Relaxed structures: Al2O3

In Al2O3, one O atom in 24 (site 1 of 2) was replaced by P, Ge or As. All runs used one cell of 40 atoms, in which the atoms and the lattice relaxed.

P substituting for O (site 1 of 2) in Al2O3 (Pbcn), 1 in 24, spin-polarized, relaxed in HSE06:
{"group": "C2", "cell": {"a": 10.428, "b": 9.761, "c": 6.958, "beta": 90.55}, "sites": [["Al", "4c", 0.1022, 0.0025, 0.8837], ["Al", "4c", 0.1106, 0.2522, 0.5985], ["Al", "4c", 0.1117, 0.7487, 0.6099], ["Al", "4c", 0.1343, 0.2418, 0.1164], ["Al", "4c", 0.1368, 0, 0.4037], ["Al", "4c", 0.1415, 0.4961, 0.3913], ["Al", "4c", 0.1473, 0.4957, 0.9007], ["Al", "4c", 0.1578, 0.766, 0.1179], ["O", "2a", 0, 0.1506, 0], ["O", "2b", 0, 0.4006, 0.5], ["O", "2b", 0, 0.8951, 0.5], ["O", "4c", 0.0725, 0.1781, 0.3507], ["O", "4c", 0.0803, 0.6756, 0.3502], ["O", "4c", 0.0816, 0.935, 0.1599], ["O", "4c", 0.1085, 0.4188, 0.1577], ["O", "4c", 0.1639, 0.8256, 0.8465], ["O", "4c", 0.1676, 0.0734, 0.6526], ["O", "4c", 0.1733, 0.3205, 0.8366], ["O", "4c", 0.185, 0.5709, 0.65], ["O", "4c", 0.2315, 0.1065, 0.0007], ["O", "4c", 0.2483, 0.85, 0.5018], ["P", "2a", 0, 0.6389, 0]]}

P substituting for O (site 1 of 2) in Al2O3 (Pbcn), 1 in 24, spin-polarized, relaxed in PBEsol:
{"group": "C2", "cell": {"a": 10.352, "b": 9.796, "c": 7.002, "beta": 90.47}, "sites": [["Al", "4c", 0.1038, 0.0019, 0.8853], ["Al", "4c", 0.1092, 0.2514, 0.6003], ["Al", "4c", 0.1111, 0.7484, 0.6124], ["Al", "4c", 0.1365, 0.2426, 0.1168], ["Al", "4c", 0.1378, 0.4955, 0.9], ["Al", "4c", 0.1379, 0.0001, 0.4018], ["Al", "4c", 0.1408, 0.496, 0.3895], ["Al", "4c", 0.1605, 0.7659, 0.1238], ["O", "2a", 0, 0.1501, 0], ["O", "2b", 0, 0.4001, 0.5], ["O", "2b", 0, 0.8958, 0.5], ["O", "4c", 0.072, 0.1778, 0.3509], ["O", "4c", 0.0785, 0.6762, 0.3508], ["O", "4c", 0.0799, 0.9345, 0.1599], ["O", "4c", 0.0963, 0.4197, 0.1562], ["O", "4c", 0.1708, 0.0726, 0.6526], ["O", "4c", 0.1709, 0.3201, 0.8378], ["O", "4c", 0.173, 0.8259, 0.8466], ["O", "4c", 0.1831, 0.5702, 0.6506], ["O", "4c", 0.2341, 0.1037, 0.0005], ["O", "4c", 0.2486, 0.8491, 0.5003], ["P", "2a", 0, 0.6507, 0]]}

P substituting for O (site 1 of 2) in Al2O3 (Pbcn), 1 in 24, spin-polarized, relaxed in r2SCAN:
{"group": "C2", "cell": {"a": 10.439, "b": 9.778, "c": 6.973, "beta": 90.53}, "sites": [["Al", "4c", 0.1023, 0.0025, 0.8837], ["Al", "4c", 0.1105, 0.2522, 0.5989], ["Al", "4c", 0.112, 0.7488, 0.6098], ["Al", "4c", 0.1344, 0.2418, 0.1162], ["Al", "4c", 0.1368, 0.0001, 0.4034], ["Al", "4c", 0.1413, 0.4961, 0.3915], ["Al", "4c", 0.1465, 0.4958, 0.9011], ["Al", "4c", 0.1576, 0.7659, 0.1178], ["O", "2a", 0, 0.1508, 0], ["O", "2b", 0, 0.4007, 0.5], ["O", "2b", 0, 0.8954, 0.5], ["O", "4c", 0.0726, 0.1781, 0.3506], ["O", "4c", 0.0805, 0.6757, 0.3508], ["O", "4c", 0.0811, 0.9348, 0.1599], ["O", "4c", 0.1077, 0.4187, 0.1581], ["O", "4c", 0.1647, 0.8257, 0.8464], ["O", "4c", 0.1677, 0.0734, 0.6525], ["O", "4c", 0.1734, 0.3205, 0.837], ["O", "4c", 0.1847, 0.5709, 0.6504], ["O", "4c", 0.2315, 0.1059, 0.0009], ["O", "4c", 0.2485, 0.85, 0.5016], ["P", "2a", 0, 0.6396, 0]]}

P substituting for O (site 1 of 2) in Al2O3 (Pbcn), 1 in 24, spin-polarized, relaxed in r2SCAN+D3(BJ):
{"group": "C2", "cell": {"a": 10.35, "b": 9.748, "c": 6.962, "beta": 90.51}, "sites": [["Al", "4c", 0.1028, 0.0022, 0.8843], ["Al", "4c", 0.1097, 0.2519, 0.5996], ["Al", "4c", 0.1115, 0.7486, 0.6107], ["Al", "4c", 0.1357, 0.2422, 0.1164], ["Al", "4c", 0.1375, 0.0001, 0.4027], ["Al", "4c", 0.1411, 0.4961, 0.3907], ["Al", "4c", 0.1423, 0.4955, 0.9013], ["Al", "4c", 0.159, 0.766, 0.1203], ["O", "2a", 0, 0.1507, 0], ["O", "2b", 0, 0.4007, 0.5], ["O", "2b", 0, 0.8959, 0.5], ["O", "4c", 0.0723, 0.1779, 0.3506], ["O", "4c", 0.0794, 0.6761, 0.3507], ["O", "4c", 0.0802, 0.9345, 0.1601], ["O", "4c", 0.1019, 0.4191, 0.1574], ["O", "4c", 0.1692, 0.8257, 0.8465], ["O", "4c", 0.1695, 0.073, 0.6525], ["O", "4c", 0.1723, 0.3204, 0.8372], ["O", "4c", 0.1838, 0.5706, 0.651], ["O", "4c", 0.2326, 0.1045, 0.0006], ["O", "4c", 0.2486, 0.8495, 0.5011], ["P", "2a", 0, 0.6451, 0]]}

Ge substituting for O (site 1 of 2) in Al2O3 (Pbcn), 1 in 24, relaxed in HSE06:
{"group": "C2", "cell": {"a": 10.738, "b": 9.815, "c": 6.906, "beta": 91.5}, "sites": [["Al", "4c", 0.0999, 0.006, 0.8829], ["Al", "4c", 0.1132, 0.7507, 0.607], ["Al", "4c", 0.1151, 0.2529, 0.5959], ["Al", "4c", 0.1296, 0.2416, 0.117], ["Al", "4c", 0.1335, 0.9998, 0.4079], ["Al", "4c", 0.1403, 0.4958, 0.3935], ["Al", "4c", 0.152, 0.7689, 0.101], ["Al", "4c", 0.1635, 0.495, 0.8913], ["Ge", "2a", 0, 0.6107, 0], ["O", "2a", 0, 0.153, 0], ["O", "2b", 0, 0.4, 0.5], ["O", "2b", 0, 0.89, 0.5], ["O", "4c", 0.0749, 0.1782, 0.3515], ["O", "4c", 0.0779, 0.6708, 0.3332], ["O", "4c", 0.0846, 0.9376, 0.1598], ["O", "4c", 0.1283, 0.4161, 0.164], ["O", "4c", 0.1503, 0.8298, 0.8429], ["O", "4c", 0.1599, 0.0749, 0.6545], ["O", "4c", 0.1793, 0.3193, 0.8361], ["O", "4c", 0.187, 0.5741, 0.6393], ["O", "4c", 0.2261, 0.1105, 0.0078], ["O", "4c", 0.2449, 0.8509, 0.4991]]}

Ge substituting for O (site 1 of 2) in Al2O3 (Pbcn), 1 in 24, relaxed in PBEsol:
{"group": "C2", "cell": {"a": 10.678, "b": 9.858, "c": 6.947, "beta": 91.49}, "sites": [["Al", "4c", 0.0998, 0.0061, 0.8817], ["Al", "4c", 0.111, 0.7497, 0.6103], ["Al", "4c", 0.114, 0.2526, 0.5969], ["Al", "4c", 0.1309, 0.2421, 0.1179], ["Al", "4c", 0.1344, 0.9996, 0.4069], ["Al", "4c", 0.1409, 0.4963, 0.3922], ["Al", "4c", 0.1525, 0.7693, 0.1025], ["Al", "4c", 0.1612, 0.4945, 0.8911], ["Ge", "2a", 0, 0.6141, 0], ["O", "2a", 0, 0.1532, 0], ["O", "2b", 0, 0.4005, 0.5], ["O", "2b", 0, 0.8918, 0.5], ["O", "4c", 0.0725, 0.1781, 0.3516], ["O", "4c", 0.0736, 0.6718, 0.3345], ["O", "4c", 0.0828, 0.9377, 0.1596], ["O", "4c", 0.124, 0.4173, 0.1626], ["O", "4c", 0.1543, 0.8296, 0.844], ["O", "4c", 0.1643, 0.0744, 0.654], ["O", "4c", 0.1785, 0.3187, 0.8368], ["O", "4c", 0.1877, 0.5735, 0.6397], ["O", "4c", 0.2266, 0.1095, 0.0069], ["O", "4c", 0.2447, 0.8494, 0.4988]]}

Ge substituting for O (site 1 of 2) in Al2O3 (Pbcn), 1 in 24, relaxed in r2SCAN:
{"group": "C2", "cell": {"a": 10.742, "b": 9.831, "c": 6.917, "beta": 91.49}, "sites": [["Al", "4c", 0.0999, 0.0058, 0.8829], ["Al", "4c", 0.1133, 0.7507, 0.6071], ["Al", "4c", 0.1149, 0.2529, 0.5964], ["Al", "4c", 0.1297, 0.2415, 0.1167], ["Al", "4c", 0.1337, 0.9998, 0.4074], ["Al", "4c", 0.1402, 0.4958, 0.3936], ["Al", "4c", 0.1523, 0.769, 0.1011], ["Al", "4c", 0.1619, 0.4951, 0.8931], ["Ge", "2a", 0, 0.6133, 0], ["O", "2a", 0, 0.1531, 0], ["O", "2b", 0, 0.4002, 0.5], ["O", "2b", 0, 0.8903, 0.5], ["O", "4c", 0.0748, 0.1782, 0.3515], ["O", "4c", 0.0778, 0.6711, 0.3337], ["O", "4c", 0.0837, 0.9373, 0.1598], ["O", "4c", 0.127, 0.416, 0.164], ["O", "4c", 0.1516, 0.8299, 0.8428], ["O", "4c", 0.1606, 0.0748, 0.6544], ["O", "4c", 0.179, 0.3195, 0.8368], ["O", "4c", 0.1866, 0.574, 0.64], ["O", "4c", 0.2259, 0.1096, 0.0079], ["O", "4c", 0.2451, 0.8507, 0.4988]]}

Ge substituting for O (site 1 of 2) in Al2O3 (Pbcn), 1 in 24, relaxed in r2SCAN+D3(BJ):
{"group": "C2", "cell": {"a": 10.663, "b": 9.802, "c": 6.908, "beta": 91.44}, "sites": [["Al", "4c", 0.0998, 0.0058, 0.8822], ["Al", "4c", 0.1122, 0.7502, 0.6082], ["Al", "4c", 0.114, 0.2528, 0.5969], ["Al", "4c", 0.1301, 0.2419, 0.1171], ["Al", "4c", 0.1342, 0.9998, 0.4071], ["Al", "4c", 0.1411, 0.4962, 0.3934], ["Al", "4c", 0.1525, 0.7687, 0.1017], ["Al", "4c", 0.1617, 0.4948, 0.8927], ["Ge", "2a", 0, 0.6136, 0], ["O", "2a", 0, 0.1532, 0], ["O", "2b", 0, 0.4009, 0.5], ["O", "2b", 0, 0.8915, 0.5], ["O", "4c", 0.0731, 0.1783, 0.3513], ["O", "4c", 0.0759, 0.6716, 0.3346], ["O", "4c", 0.0833, 0.9373, 0.1598], ["O", "4c", 0.126, 0.4166, 0.1638], ["O", "4c", 0.1526, 0.8296, 0.8431], ["O", "4c", 0.1628, 0.0746, 0.6541], ["O", "4c", 0.1784, 0.3192, 0.8367], ["O", "4c", 0.1875, 0.5737, 0.6406], ["O", "4c", 0.2262, 0.1096, 0.0072], ["O", "4c", 0.2451, 0.8498, 0.4989]]}

As substituting for O (site 1 of 2) in Al2O3 (Pbcn), 1 in 24, spin-polarized, relaxed in HSE06:
{"group": "C2", "cell": {"a": 9.922, "b": 9.775, "c": 7.298, "beta": 91.51}, "sites": [["Al", "4c", 0.1035, 0.2511, 0.609], ["Al", "4c", 0.1087, 0.9984, 0.8773], ["Al", "4c", 0.1142, 0.7456, 0.6067], ["Al", "4c", 0.1175, 0.4897, 0.8925], ["Al", "4c", 0.1372, 0.0096, 0.4037], ["Al", "4c", 0.1382, 0.4936, 0.389], ["Al", "4c", 0.148, 0.2394, 0.1082], ["Al", "4c", 0.1512, 0.7794, 0.2001], ["As", "2a", 0, 0.686, 0], ["O", "2a", 0, 0.1505, 0], ["O", "2b", 0, 0.3994, 0.5], ["O", "2b", 0, 0.9004, 0.5], ["O", "4c", 0.0694, 0.9418, 0.1811], ["O", "4c", 0.0712, 0.6724, 0.3679], ["O", "4c", 0.0719, 0.1827, 0.3542], ["O", "4c", 0.0749, 0.4194, 0.1585], ["O", "4c", 0.1746, 0.3152, 0.8447], ["O", "4c", 0.1798, 0.0737, 0.653], ["O", "4c", 0.1819, 0.5671, 0.6492], ["O", "4c", 0.1833, 0.8254, 0.8173], ["O", "4c", 0.2387, 0.0833, 0.0116], ["O", "4c", 0.2452, 0.8441, 0.4756]]}

As substituting for O (site 1 of 2) in Al2O3 (Pbcn), 1 in 24, spin-polarized, relaxed in PBEsol:
{"group": "C2", "cell": {"a": 9.99, "b": 9.811, "c": 7.273, "beta": 90.84}, "sites": [["Al", "4c", 0.1035, 0.2509, 0.6089], ["Al", "4c", 0.1084, 0.9984, 0.8822], ["Al", "4c", 0.1133, 0.7457, 0.6091], ["Al", "4c", 0.1174, 0.4912, 0.8923], ["Al", "4c", 0.1377, 0.0082, 0.4019], ["Al", "4c", 0.1397, 0.4928, 0.3886], ["Al", "4c", 0.1467, 0.2406, 0.1092], ["Al", "4c", 0.1539, 0.7752, 0.1931], ["As", "2a", 0, 0.6856, 0], ["O", "2a", 0, 0.1491, 0], ["O", "2b", 0, 0.3992, 0.5], ["O", "2b", 0, 0.8996, 0.5], ["O", "4c", 0.0727, 0.1822, 0.3527], ["O", "4c", 0.0729, 0.9407, 0.1751], ["O", "4c", 0.0739, 0.6722, 0.3687], ["O", "4c", 0.0758, 0.4197, 0.1574], ["O", "4c", 0.1721, 0.3157, 0.8448], ["O", "4c", 0.178, 0.0733, 0.6528], ["O", "4c", 0.1814, 0.5669, 0.6518], ["O", "4c", 0.1832, 0.8265, 0.8208], ["O", "4c", 0.2408, 0.088, 0.008], ["O", "4c", 0.2463, 0.8451, 0.4793]]}

As substituting for O (site 1 of 2) in Al2O3 (Pbcn), 1 in 24, spin-polarized, relaxed in r2SCAN:
{"group": "C2", "cell": {"a": 9.946, "b": 9.792, "c": 7.31, "beta": 91.48}, "sites": [["Al", "4c", 0.1037, 0.2511, 0.6091], ["Al", "4c", 0.1085, 0.9985, 0.8775], ["Al", "4c", 0.1144, 0.7457, 0.6067], ["Al", "4c", 0.1177, 0.4899, 0.8932], ["Al", "4c", 0.1373, 0.0094, 0.4034], ["Al", "4c", 0.1382, 0.4937, 0.389], ["Al", "4c", 0.1477, 0.2395, 0.1084], ["Al", "4c", 0.1509, 0.7788, 0.1984], ["As", "2a", 0, 0.6853, 0], ["O", "2a", 0, 0.1505, 0], ["O", "2b", 0, 0.3995, 0.5], ["O", "2b", 0, 0.9007, 0.5], ["O", "4c", 0.0697, 0.9414, 0.1806], ["O", "4c", 0.0715, 0.6726, 0.3679], ["O", "4c", 0.0718, 0.1825, 0.3539], ["O", "4c", 0.075, 0.4193, 0.1583], ["O", "4c", 0.1747, 0.3154, 0.845], ["O", "4c", 0.1796, 0.0737, 0.6529], ["O", "4c", 0.1819, 0.5672, 0.6495], ["O", "4c", 0.1834, 0.8257, 0.8173], ["O", "4c", 0.2385, 0.0835, 0.0117], ["O", "4c", 0.2456, 0.8443, 0.4764]]}

As substituting for O (site 1 of 2) in Al2O3 (Pbcn), 1 in 24, spin-polarized, relaxed in r2SCAN+D3(BJ):
{"group": "C2", "cell": {"a": 9.925, "b": 9.76, "c": 7.266, "beta": 91.25}, "sites": [["Al", "4c", 0.1035, 0.251, 0.6092], ["Al", "4c", 0.1084, 0.9984, 0.8796], ["Al", "4c", 0.114, 0.7458, 0.6074], ["Al", "4c", 0.1172, 0.4903, 0.893], ["Al", "4c", 0.1377, 0.0089, 0.4028], ["Al", "4c", 0.1387, 0.4933, 0.3889], ["Al", "4c", 0.1475, 0.2399, 0.1086], ["Al", "4c", 0.1522, 0.7773, 0.1964], ["As", "2a", 0, 0.6855, 0], ["O", "2a", 0, 0.15, 0], ["O", "2b", 0, 0.3994, 0.5], ["O", "2b", 0, 0.9005, 0.5], ["O", "4c", 0.0711, 0.9411, 0.1784], ["O", "4c", 0.0722, 0.1823, 0.3532], ["O", "4c", 0.0724, 0.6724, 0.3681], ["O", "4c", 0.0751, 0.4195, 0.1581], ["O", "4c", 0.1737, 0.3155, 0.845], ["O", "4c", 0.179, 0.0736, 0.6529], ["O", "4c", 0.1815, 0.5671, 0.6508], ["O", "4c", 0.1834, 0.8262, 0.8183], ["O", "4c", 0.2395, 0.0851, 0.0102], ["O", "4c", 0.2459, 0.8446, 0.4773]]}
